ZrInZn2 (I-4m2)

This crystal was derived from ZrInAl2 (I-4m2) by replacing Al by Zn.

Method
The geometry is from r2SCAN (our DFT code, 500 eV cutoff) under symmetry constraints. Values from the hybrid HSE06 (our DFT code) follow a separate relaxation.

Computing times, on virtual CPUs of a shared AMD EPYC server
Method | k-points | One run
r2SCAN (our DFT code) | 10×10×10 | 48 s on 1 CPU
MS1 (VASP) | 10×10×10 | not given
SCAN (VASP) | 10×10×10 | not given
HSE06 (our DFT code) | 8×8×8 | 39 s on 4 CPUs
HISS (our DFT code) | 8×8×8 | 42 s on 4 CPUs
One run is the wall time to compute the 4-atom cell from scratch, at fixed geometry with those k-points, plus any analysis of its bands, orbitals and charges, which differs between methods.

The plasma energy is the unscreened one, from the bands' slopes on the Fermi surface, which was sampled on a fine grid of its own, and not on the k-mesh. It is not the plasmon's energy, which is shifted by transitions between bands. Among metals that have been measured, Drude fits to optical data mostly come within 10% of such values for simple and noble metals. They are up to about 40% lower for transition metals and their compounds, and lower still for strongly correlated ones. The mean over directions is a root mean square. The product ρλ of resistivity and mean free path follows from the Fermi surface alone, which was sampled on a fine grid of its own, and not on the k-mesh. It assumes one mean free path λ for all electrons, and gives neither ρ nor λ by itself. The smaller it is, the less resistivity a thin film's or wire's surfaces add. As a guide to real films it is rough: among metals that have been measured, fits to resistivity against thickness match it for some, and are larger for most, at times tenfold. The mean over directions is a harmonic one. HSE06 tends to make a metal's bands too wide and its moments too large, so a GGA is often nearer to measurement.

Structure
data_ZrInZn2
_symmetry_space_group_name_H-M 'I-4m2'
_symmetry_Int_Tables_number 119
_cell_length_a 4.109
_cell_length_b 4.109
_cell_length_c 8.875
_cell_angle_alpha 90
_cell_angle_beta 90
_cell_angle_gamma 90
loop_
_atom_site_label
_atom_site_fract_x
_atom_site_fract_y
_atom_site_fract_z
Zn1 0 0 0.5
Zn2 0 0.5 0.25
Zr1 0 0 0
In1 0.5 0 0.25

Properties
Property | Method and value
Formation energy (eV/atom) | r2SCAN gives −0.113, HSE06 gives −0.092
Volume per atom (Å³) | r2SCAN gives 18.73, HSE06 gives 19.03
Drude plasma energy (mean over directions), in eV | r2SCAN gives 5.35
Resistivity times mean free path, ρλ (mean over directions), in 10⁻¹⁶ Ω m² | r2SCAN gives 9.2

It has no band gap in r2SCAN. It has none in HSE06 or HISS either.

Stability
At 0 K, PBEsol in our DFT code finds an imaginary vibration in a supercell of 256 atoms, which may only come from too few k-points, though PBEsol in the program VASP finds no imaginary vibration at the zone centre.